Trigonal Rh3InGaS2 from first principles

Rh3InGaS2 was modelled from Rh3In2S2 (R-3m) by replacing 50% of the In by Ga in an ordered pattern.

How was it computed?
Structure relaxed by r2SCAN in our DFT code. Relaxed separately: the hybrid HSE06 (our DFT code), PBEsol (our DFT code) and the machine-learned potential PET-OMat-S.

Computing times, on virtual CPUs of a shared AMD EPYC server
Method | k-points | One run
r2SCAN (our DFT code) | 8×8×8 | 41 s on 1 CPU
PBEsol (our DFT code) | 8×8×8 | 30 s on 1 CPU
mBEEF (VASP) | 8×8×8 | not given
MS2 (VASP) | 8×8×8 | not given
HSE06 (our DFT code) | 7×7×7 | 40 s on 6 CPUs
PET-OMat-S | n/a | under 1 s on 1 CPU
One run is the wall time to compute the 7-atom cell from scratch, at fixed geometry with those k-points, plus any analysis of its bands, orbitals and charges, which differs between methods.

The formation energy's elemental references include the S8 molecule. HSE06 tends to make a metal's bands too wide and its moments too large, so a GGA is often nearer to measurement. The density of states is a broadened average over interpolated bands, and can be 20% or more from the value at the Fermi level itself.

What does the calculation predict?
Property | r2SCAN | HSE06 | PBEsol | PET-OMat-S
Formation energy (eV/atom) | −0.585 | −0.690 | −0.537 | −0.520
Volume per atom (Å³) | 16.93 | 16.76 | 16.54 | 17.24
Bulk modulus (GPa) | 121 | 122 | 127 | 111
Density of states within 0.4 eV of E_F (states/eV per atom) | 0.38 | 0.28 | 0.40 | n/a
Shear modulus (GPa) | 54 | 54 | 55 | 59
Debye temperature from elasticity (K) | 341 | 341 | 342 | 356

It has no band gap in r2SCAN. It has none in HSE06 either.

What is known of its stability?
At 0 K, PBEsol finds no imaginary vibration at the zone centre.

Where are the atoms?
data_Rh3InGaS2
_symmetry_space_group_name_H-M 'R-3m'
_symmetry_Int_Tables_number 166
_cell_length_a 5.639
_cell_length_b 5.639
_cell_length_c 12.909
_cell_angle_alpha 90
_cell_angle_beta 90
_cell_angle_gamma 120
loop_
_atom_site_label
_atom_site_fract_x
_atom_site_fract_y
_atom_site_fract_z
S1 0 0 0.2889
Rh1 0 0.5 0.5
Ga1 0 0 0
In1 0 0 0.5